Relaxed structures: Ga2Al3AsSb4

Films of Ga2Al3AsSb4 with (010) faces were cut to different thicknesses. Each has the bulk's composition, and bare surfaces. Indices refer to the conventional cell of the ordered crystal (Cm). The in-plane lattice was held at the bulk's, and all atoms relaxed.

Ga2Al3AsSb4 (Cm), relaxed in r2SCAN+D3(BJ)-ATM:
{"group": "Cm", "cell": {"a": 22.203, "b": 4.278, "c": 6.026, "beta": 105.73}, "sites": [["Al", "2a", 0.1996, 0, 0.194], ["Al", "2a", 0.3073, 0.5, 0.7999], ["Al", "2a", 0.4926, 0.5, 0.9847], ["As", "2a", 0.3999, 0.5, 0.6492], ["Ga", "2a", 0.1001, 0.5, 0.5944], ["Ga", "2a", 0.4004, 0, 0.4246], ["Sb", "2a", 0.0968, 0, 0.8454], ["Sb", "2a", 0.2027, 0.5, 0.4538], ["Sb", "2a", 0.3034, 0, 0.0551], ["Sb", "2a", 0.4973, 0, 0.2488]]}

The (010) surface of Ga2Al3AsSb4 (Cm), 4.3 Å film, relaxed in HSE06:
20
Lattice="21.4702 -0.0023 0 -0.0015 6.0468 0 0 0 15.1398" pbc="T T F"
Sb 0.017 4.286 6.097
Sb 17.167 4.285 6.092
Sb 4.382 4.3 6.214
Sb 12.788 4.305 6.214
As 8.583 4.294 6.546
Ga 19.327 3.177 7.137
Ga 2.173 3.263 7.244
Al 15.004 3.271 7.249
Al 6.535 3.3 7.415
Al 10.634 3.294 7.398
Al 17.271 0.276 7.725
Al 21.369 0.269 7.742
Al 4.269 0.249 7.891
Ga 12.909 0.238 7.896
Ga 8.593 0.154 8.003
As 19.319 1.27 8.594
Sb 2.054 1.283 8.926
Sb 15.118 1.275 8.927
Sb 6.433 1.263 9.048
Sb 10.753 1.262 9.044

The (010) surface of Ga2Al3AsSb4 (Cm), 4.3 Å film, relaxed in PBEsol:
20
Lattice="21.3866 -0.0039 0 -0.0019 6.031 0 0 0 15.1398" pbc="T T F"
Sb 0.015 4.261 6.116
Sb 17.109 4.259 6.104
Sb 4.353 4.271 6.199
Sb 12.745 4.289 6.2
As 8.547 4.283 6.506
Ga 19.254 3.171 7.18
Ga 2.166 3.261 7.275
Al 14.944 3.272 7.283
Al 6.509 3.303 7.419
Al 10.589 3.298 7.399
Al 17.203 0.286 7.721
Al 21.284 0.281 7.741
Ga 12.86 0.244 7.866
Al 4.252 0.258 7.857
Ga 8.562 0.157 7.96
As 19.241 1.265 8.634
Sb 2.052 1.275 8.94
Sb 15.048 1.254 8.941
Sb 6.417 1.246 9.036
Sb 10.709 1.244 9.024

The (010) surface of Ga2Al3AsSb4 (Cm), 4.3 Å film, relaxed in r2SCAN:
20
Lattice="21.4288 -0.0029 0 -0.0017 6.0582 0 0 0 15.1398" pbc="T T F"
Sb 0.018 4.292 6.108
Sb 17.138 4.291 6.101
Sb 4.367 4.304 6.214
Sb 12.766 4.317 6.216
As 8.565 4.306 6.559
Ga 19.292 3.185 7.143
Ga 2.168 3.267 7.249
Al 14.975 3.273 7.252
Al 6.521 3.307 7.413
Al 10.612 3.302 7.395
Al 17.236 0.276 7.727
Al 21.328 0.272 7.745
Al 4.261 0.246 7.888
Ga 12.884 0.237 7.891
Ga 8.579 0.157 7.997
As 19.28 1.275 8.581
Sb 2.052 1.289 8.924
Sb 15.082 1.274 8.926
Sb 6.425 1.263 9.04
Sb 10.733 1.261 9.032

The (010) surface of Ga2Al3AsSb4 (Cm), 4.3 Å film, relaxed in r2SCAN+D3(BJ)-ATM:
20
Lattice="21.3741 -0.0028 0 -0.0016 6.0266 0 0 0 15.1398" pbc="T T F"
Sb 0.02 4.27 6.095
Sb 17.093 4.269 6.085
Sb 4.358 4.282 6.207
Sb 12.732 4.295 6.207
As 8.543 4.285 6.554
Ga 19.243 3.168 7.135
Ga 2.163 3.249 7.246
Al 14.937 3.256 7.248
Al 6.503 3.289 7.417
Al 10.586 3.285 7.397
Al 17.191 0.274 7.723
Al 21.274 0.27 7.743
Al 4.251 0.244 7.892
Ga 12.851 0.234 7.894
Ga 8.556 0.156 8.005
As 19.231 1.27 8.586
Sb 2.045 1.283 8.933
Sb 15.046 1.267 8.933
Sb 10.708 1.255 9.045
Sb 6.407 1.257 9.055

The (010) surface of Ga2Al3AsSb4 (Cm), 6.4 Å film, relaxed in HSE06:
30
Lattice="21.4702 -0.0023 0 -0.0015 6.0468 0 0 0 17.2776" pbc="T T F"
Sb 21.429 4.536 6.242
Sb 4.373 4.574 6.192
Sb 12.795 4.598 6.187
Sb 17.221 4.551 6.243
As 8.589 4.53 6.388
Ga 2.186 3.283 6.911
Al 6.572 3.29 6.928
Al 10.61 3.289 6.915
Al 14.983 3.3 6.911
Ga 19.321 3.137 6.988
Sb 2.126 1.27 8.639
Sb 6.497 1.259 8.639
Sb 10.696 1.267 8.639
Sb 15.046 1.285 8.639
As 19.315 1.278 8.639
Ga 8.597 5.634 8.639
Al 4.311 5.744 8.639
Ga 12.873 5.749 8.639
Al 17.291 5.824 8.639
Al 21.339 5.825 8.639
Ga 19.321 3.137 10.289
Ga 2.186 3.282 10.367
Al 6.572 3.29 10.351
Al 10.61 3.289 10.364
Al 14.983 3.3 10.366
As 8.589 4.53 10.891
Sb 21.429 4.536 11.035
Sb 17.221 4.551 11.034
Sb 4.372 4.574 11.085
Sb 12.796 4.598 11.092

The (010) surface of Ga2Al3AsSb4 (Cm), 6.4 Å film, relaxed in PBEsol:
30
Lattice="21.3866 -0.0039 0 -0.0019 6.031 0 0 0 17.2776" pbc="T T F"
Sb 21.351 4.533 6.239
Sb 4.348 4.559 6.181
Sb 12.741 4.599 6.18
Sb 17.159 4.553 6.24
As 8.552 4.529 6.388
Ga 2.176 3.281 6.938
Al 10.569 3.284 6.942
Al 14.922 3.31 6.947
Ga 19.249 3.152 7.011
Al 6.541 3.285 6.957
Sb 6.474 1.228 8.64
Sb 10.657 1.238 8.64
Sb 2.119 1.255 8.639
Sb 14.987 1.263 8.639
As 19.24 1.284 8.637
Ga 8.565 5.584 8.64
Al 4.29 5.686 8.639
Ga 12.827 5.695 8.64
Al 17.238 5.793 8.638
Al 21.242 5.795 8.638
Ga 19.249 3.151 10.264
Ga 2.176 3.281 10.34
Al 6.541 3.285 10.323
Al 10.569 3.284 10.338
Al 14.922 3.31 10.33
As 8.552 4.529 10.892
Sb 21.35 4.533 11.037
Sb 17.16 4.553 11.036
Sb 4.348 4.559 11.098
Sb 12.742 4.599 11.1

The (010) surface of Ga2Al3AsSb4 (Cm), 6.4 Å film, relaxed in r2SCAN:
30
Lattice="21.4288 -0.0029 0 -0.0017 6.0582 0 0 0 17.2776" pbc="T T F"
Sb 21.389 4.538 6.242
Sb 4.358 4.577 6.188
Sb 12.772 4.613 6.185
Sb 17.194 4.554 6.242
As 8.57 4.54 6.397
Ga 2.18 3.287 6.913
Al 6.558 3.295 6.922
Al 10.588 3.297 6.908
Al 14.955 3.304 6.906
Ga 19.287 3.142 6.993
Sb 2.122 1.277 8.639
Sb 6.484 1.263 8.639
Sb 10.676 1.275 8.64
Sb 15.014 1.29 8.639
As 19.277 1.284 8.638
Ga 8.582 5.649 8.64
Al 4.301 5.75 8.639
Ga 12.845 5.76 8.639
Al 17.261 5.836 8.638
Al 21.294 5.838 8.638
Ga 19.287 3.142 10.283
Ga 2.18 3.288 10.364
Al 6.558 3.295 10.357
Al 10.588 3.298 10.371
Al 14.955 3.303 10.372
As 8.57 4.541 10.882
Sb 21.389 4.538 11.035
Sb 17.195 4.554 11.035
Sb 4.357 4.577 11.091
Sb 12.773 4.612 11.093

The (010) surface of Ga2Al3AsSb4 (Cm), 6.4 Å film, relaxed in r2SCAN+D3(BJ)-ATM:
30
Lattice="21.3741 -0.0028 0 -0.0016 6.0266 0 0 0 17.2776" pbc="T T F"
Sb 17.152 4.536 6.24
Sb 21.334 4.518 6.241
Sb 4.345 4.557 6.185
Sb 12.739 4.593 6.182
As 8.548 4.522 6.395
Ga 2.175 3.269 6.913
Al 6.54 3.276 6.92
Al 10.562 3.278 6.906
Al 14.917 3.286 6.904
Ga 19.238 3.124 6.993
Sb 2.117 1.267 8.639
Sb 6.467 1.256 8.639
Sb 10.65 1.266 8.639
Sb 14.976 1.282 8.639
As 19.228 1.277 8.639
Ga 8.56 5.616 8.639
Al 4.291 5.713 8.639
Ga 12.814 5.724 8.639
Al 17.216 5.802 8.639
Al 21.238 5.804 8.639
Ga 19.238 3.124 10.285
Ga 2.175 3.268 10.364
Al 6.54 3.277 10.359
Al 10.562 3.278 10.373
Al 14.917 3.285 10.374
As 8.548 4.522 10.883
Sb 17.151 4.536 11.037
Sb 21.335 4.519 11.036
Sb 4.345 4.557 11.093
Sb 12.74 4.593 11.096

The (010) surface of Ga2Al3AsSb4 (Cm), 8.6 Å film, relaxed in HSE06:
40
Lattice="21.4702 -0.0023 0 -0.0015 6.0468 0 0 0 19.4155" pbc="T T F"
Sb 17.221 4.526 6.156
Sb 21.428 4.518 6.156
Sb 4.393 4.575 6.151
Sb 12.775 4.6 6.167
As 8.589 4.57 6.464
Ga 2.193 3.362 6.976
Al 14.977 3.378 6.99
Ga 19.323 3.197 7.058
Al 6.572 3.362 7.069
Al 10.606 3.358 7.061
Al 17.29 5.923 8.44
Al 21.348 5.928 8.439
Al 4.303 5.874 8.491
Ga 12.875 5.881 8.515
Ga 8.593 5.749 8.642
As 19.319 1.328 8.655
Sb 2.114 1.354 8.668
Sb 15.062 1.358 8.678
Sb 6.491 1.347 8.759
Sb 10.694 1.348 8.762
Sb 4.326 4.382 10.737
Sb 12.848 4.377 10.748
Sb 17.225 4.369 10.657
Sb 21.428 4.371 10.654
Ga 19.329 2.724 10.774
As 8.583 4.353 10.761
Al 15.039 2.85 10.925
Ga 2.141 2.859 10.901
Al 6.556 2.901 10.976
Al 10.613 2.906 10.976
Al 17.308 0.338 12.347
Ga 8.588 0.175 12.358
Ga 12.929 0.338 12.439
Al 21.342 0.333 12.355
Al 4.243 0.355 12.426
As 19.325 1.545 12.952
Sb 2.041 1.578 13.249
Sb 6.487 1.503 13.26
Sb 10.694 1.496 13.26
Sb 15.129 1.55 13.265

The (010) surface of Ga2Al3AsSb4 (Cm), 8.6 Å film, relaxed in PBEsol:
40
Lattice="21.3866 -0.0039 0 -0.0019 6.031 0 0 0 19.4155" pbc="T T F"
Sb 4.37 4.56 6.141
Sb 17.161 4.511 6.155
Sb 21.345 4.499 6.157
Sb 12.724 4.604 6.172
As 8.554 4.576 6.462
Ga 2.185 3.366 7.005
Al 14.917 3.39 7.033
Ga 19.249 3.199 7.089
Al 6.546 3.368 7.1
Al 10.563 3.364 7.092
Al 17.226 5.894 8.441
Al 21.259 5.902 8.44
Al 4.283 5.841 8.485
Ga 12.826 5.855 8.523
Ga 8.562 5.722 8.645
Sb 2.104 1.345 8.672
Sb 15.003 1.342 8.688
As 19.242 1.322 8.665
Sb 6.468 1.33 8.765
Sb 10.653 1.334 8.77
Sb 21.345 4.347 10.646
Sb 17.16 4.344 10.651
Sb 4.309 4.359 10.728
Sb 12.797 4.359 10.744
Ga 19.257 2.704 10.771
As 8.548 4.339 10.751
Ga 2.133 2.841 10.893
Al 14.977 2.824 10.931
Al 6.534 2.88 10.975
Al 10.566 2.888 10.975
Ga 8.557 0.185 12.327
Al 21.257 0.346 12.324
Al 17.24 0.35 12.316
Ga 12.879 0.348 12.411
Al 4.225 0.377 12.383
As 19.248 1.559 12.954
Sb 2.031 1.59 13.243
Sb 6.469 1.498 13.261
Sb 10.652 1.486 13.259
Sb 15.065 1.542 13.275

The (010) surface of Ga2Al3AsSb4 (Cm), 8.6 Å film, relaxed in r2SCAN:
40
Lattice="21.4288 -0.0029 0 -0.0017 6.0582 0 0 0 19.4155" pbc="T T F"
Sb 17.195 4.53 6.16
Sb 21.388 4.521 6.162
Sb 4.378 4.581 6.15
Sb 12.751 4.618 6.169
As 8.571 4.583 6.477
Ga 2.188 3.367 6.976
Al 10.584 3.363 7.048
Al 14.948 3.378 6.977
Ga 19.289 3.198 7.059
Al 6.561 3.366 7.056
Al 17.258 5.934 8.445
Al 21.302 5.941 8.446
Al 4.294 5.882 8.494
Ga 12.849 5.891 8.522
Ga 8.579 5.761 8.649
As 19.281 1.334 8.652
Sb 2.109 1.36 8.661
Sb 6.481 1.35 8.749
Sb 15.03 1.361 8.669
Sb 10.673 1.352 8.751
Sb 4.315 4.391 10.747
Sb 17.194 4.378 10.667
Sb 21.387 4.38 10.664
Ga 19.294 2.731 10.767
As 8.565 4.365 10.764
Sb 12.823 4.388 10.754
Ga 2.135 2.864 10.894
Al 15.01 2.852 10.922
Al 6.545 2.907 10.97
Al 10.589 2.913 10.97
Ga 8.575 0.171 12.357
Ga 12.903 0.336 12.44
Al 17.276 0.335 12.359
Al 21.299 0.333 12.368
Al 4.234 0.351 12.439
As 19.287 1.553 12.939
Sb 2.037 1.59 13.246
Sb 6.481 1.502 13.256
Sb 10.674 1.493 13.254
Sb 15.093 1.55 13.265

The (010) surface of Ga2Al3AsSb4 (Cm), 8.6 Å film, relaxed in r2SCAN+D3(BJ)-ATM:
40
Lattice="21.3741 -0.0028 0 -0.0016 6.0266 0 0 0 19.4155" pbc="T T F"
Sb 4.367 4.559 6.148
Sb 17.151 4.509 6.158
Sb 21.334 4.5 6.161
Sb 12.718 4.597 6.167
As 8.549 4.564 6.475
Ga 2.183 3.35 6.981
Al 14.909 3.362 6.981
Ga 19.239 3.182 7.063
Al 6.543 3.348 7.06
Al 10.557 3.346 7.05
Al 17.214 5.902 8.444
Al 21.248 5.908 8.445
Al 4.284 5.849 8.493
Ga 12.816 5.858 8.521
Ga 8.557 5.729 8.649
As 19.231 1.327 8.656
Sb 2.104 1.352 8.667
Sb 14.992 1.352 8.674
Sb 6.464 1.342 8.755
Sb 10.647 1.345 8.757
Sb 4.304 4.367 10.741
Sb 12.79 4.363 10.749
Sb 17.15 4.354 10.66
Sb 21.333 4.357 10.659
Ga 19.245 2.714 10.766
As 8.543 4.341 10.759
Ga 2.13 2.846 10.895
Al 14.972 2.834 10.923
Al 6.528 2.89 10.972
Al 10.562 2.896 10.97
Ga 8.553 0.17 12.353
Ga 12.871 0.335 12.435
Al 17.231 0.333 12.356
Al 21.245 0.331 12.366
Al 4.223 0.35 12.434
As 19.237 1.549 12.94
Sb 2.032 1.585 13.249
Sb 6.465 1.497 13.257
Sb 10.647 1.488 13.255
Sb 15.055 1.544 13.268
